Crystal record: Sc2Al5Rh (I4/mmm)

This crystal was derived from ScRh3 (Pm-3m) by replacing 83.3% of the Rh by Al in an ordered pattern.

How was it computed?
VASP relaxed the cell in PBEsol, with PBE PAW potentials (Al, Sc_sv, Rh_pv), a 450 eV cutoff, Gaussian smearing of 0.1 eV. A copy was also relaxed with the machine-learned potential PET-OMAD-S.

Computing times, on virtual CPUs of a shared Intel Xeon server
Method | k-points | One run
PBEsol (VASP) | 9×9×9 | 2 min on 1 CPU
PET-OMAD-S | n/a | under 1 s on 1 CPU
One run is the wall time to compute the 8-atom cell from scratch, at fixed geometry with those k-points, plus any analysis of its bands, orbitals and charges, which differs between methods.

The thermal expansion is from quasi-harmonic theory to first order, for the perfect crystal. Against 85 measured crystals, PBEsol's mean coefficient was typically 8% off in insulators and 12% in metals, mostly too low, and one time in ten a quarter off or more. The phonons were computed in supercells, with k-meshes of their own and a smearing of 0.3 eV. The learned potential's expansion is only a rough guide: typically 10% off PBEsol's, and at times a third or more. A metal's electrons add a small part, which the learned potential leaves out. The heat capacity is that of harmonic phonons and any free electrons at the static lattice, with the work of expansion. Against 97 measured crystals, PBEsol's heat capacity was typically 1.5% off, and one time in ten 5% or more.

Where are the atoms?
data_Sc2Al5Rh
_symmetry_space_group_name_H-M 'I4/mmm'
_symmetry_Int_Tables_number 139
_cell_length_a 5.661
_cell_length_b 5.661
_cell_length_c 8.137
_cell_angle_alpha 90
_cell_angle_beta 90
_cell_angle_gamma 90
loop_
_atom_site_label
_atom_site_fract_x
_atom_site_fract_y
_atom_site_fract_z
Sc1 0 0.5 0
Al1 0 0 0
Rh1 0 0 0.5
Al2 0.25 0.25 0.25

What does the calculation predict?
Property | Method and value
Formation energy (eV/atom) | PBEsol gives −0.575, PET-OMAD-S gives −0.561
Volume per atom (Å³) | PBEsol gives 16.30, PET-OMAD-S gives 16.28
Mean linear thermal expansion coefficient at 300 K (10⁻⁶/K) | PBEsol gives 13.0, PET-OMAD-S gives 12.5
Heat capacity at constant pressure at 300 K (J/(K·mol of atoms)) | PBEsol gives 23.2, PET-OMAD-S gives 23.0

It has no band gap in PBEsol, and the states at the Fermi level are mainly Sc d and Rh d.

What is known of its stability?
At 0 K, PBEsol finds no imaginary vibration at the zone centre. Its PBEsol energy of mixing from ScRh3 and ScAl3 in the Pm-3m structure is −82 meV/atom.